Computed properties of LiBaN (P42/mmc)

LiBaN was built from LiSrN (P42/mmc) by replacing Sr by Ba.

How was it computed?
r2SCAN: meta-GGA DFT (VASP), gave the structure
PBEsol: plane-wave DFT (Quantum ESPRESSO), relaxed for itself
PET-MAD-S 1.6: machine-learned potential, relaxed for itself

Computing times, on virtual CPUs of a shared Intel Xeon server
Method | k-points | One run
r2SCAN (VASP) | 10×10×6 | not given
PBEsol (Quantum ESPRESSO) | 10×10×6 | 2.1 min on 2 CPUs
HSE06 (VASP) | 10×10×6 | not given
PET-MAD-S 1.6 | n/a | under 1 s on 1 CPU
One run is the wall time to compute the 6-atom cell from scratch, at fixed geometry with those k-points, plus any analysis of its bands, orbitals and charges, which differs between methods. HSE06 (VASP) takes its exact exchange from every second k-point along each axis.

The density of states is a broadened average over interpolated bands, and can be 20% or more from the value at the Fermi level itself.

Where are the atoms?
{"space_group": "P42/mmc (No. 131)", "abc_angstrom": [4.01, 4.01, 7.669], "angles": [90, 90, 90], "sites": [["Li", "2a", 0, 0, 0], ["N", "2c", 0, 0.5, 0], ["Ba", "2f", 0.5, 0.5, 0.25]]}

What does the calculation predict?
Property | r2SCAN | PBEsol | PET-MAD-S 1.6
Formation energy (eV/atom) | −0.536 | −0.462 | −0.540
Volume per atom (Å³) | 20.55 | 20.11 | 20.47
Bulk modulus (GPa) | n/a | 48 | 50
Density of states at E_F (states/eV per atom) | 0.05 | 0.10 | n/a
Shear modulus (GPa) | n/a | 19 | 18
Debye temperature from elasticity (K) | n/a | 253 | 248
Highest phonon at Γ (cm⁻¹) | n/a | 527 | 522

It has no band gap in r2SCAN, and the states at the Fermi level are mainly N p. Local-orbital LDA in the program SIESTA disagrees on the formation energy, giving −0.820 eV/atom.

What is known of its stability?
At 0 K, PBEsol finds no imaginary vibration at the zone centre, though PET-MAD-S 1.6 finds it unstable, with imaginary vibration in a supercell of 24 atoms (down to 42i cm⁻¹).